Relaxed structures: WMoSeTe3

Biaxial strain was applied to WMoSeTe3 in the (0001) plane. Positive strain is tensile. The atoms and the rest of the lattice relaxed, so that the only stress is the imposed one.

WMoSeTe3 (P3m1), -0.8% biaxial strain in the (0001) plane, relaxed in rev-vdW-DF2 (VASP):
{"group": "P3m1", "cell": {"a": 3.45, "c": 13.862}, "sites": [["Mo", "1c", "2/3", "1/3", 0.2393], ["Se", "1a", 0, 0, 0.123], ["Te", "1a", 0, 0, 0.3736], ["Te", "1c", "2/3", "1/3", 0.6207], ["Te", "1c", "2/3", "1/3", 0.8888], ["W", "1a", 0, 0, 0.7546]]}

WMoSeTe3 (P3m1), -1.6% biaxial strain in the (0001) plane, relaxed in rev-vdW-DF2 (VASP):
{"group": "P3m1", "cell": {"a": 3.422, "c": 13.916}, "sites": [["Mo", "1c", "2/3", "1/3", 0.2393], ["Se", "1a", 0, 0, 0.1228], ["Te", "1a", 0, 0, 0.3739], ["Te", "1c", "2/3", "1/3", 0.6203], ["Te", "1c", "2/3", "1/3", 0.8891], ["W", "1a", 0, 0, 0.7546]]}

WMoSeTe3 (P3m1), -2.4% biaxial strain in the (0001) plane, relaxed in rev-vdW-DF2 (VASP):
{"group": "P3m1", "cell": {"a": 3.394, "c": 13.974}, "sites": [["Mo", "1c", "2/3", "1/3", 0.2393], ["Se", "1a", 0, 0, 0.1226], ["Te", "1a", 0, 0, 0.3741], ["Te", "1c", "2/3", "1/3", 0.6201], ["Te", "1c", "2/3", "1/3", 0.8894], ["W", "1a", 0, 0, 0.7546]]}

WMoSeTe3 (P3m1), -2.4% biaxial strain in the (0001) plane, other dimensions held, relaxed in rev-vdW-DF2 (VASP):
{"group": "P3m1", "cell": {"a": 3.394, "c": 13.809}, "sites": [["Mo", "1c", "2/3", "1/3", 0.2393], ["Se", "1a", 0, 0, 0.1214], ["Te", "1a", 0, 0, 0.3756], ["Te", "1c", "2/3", "1/3", 0.6185], ["Te", "1c", "2/3", "1/3", 0.8907], ["W", "1a", 0, 0, 0.7545]]}
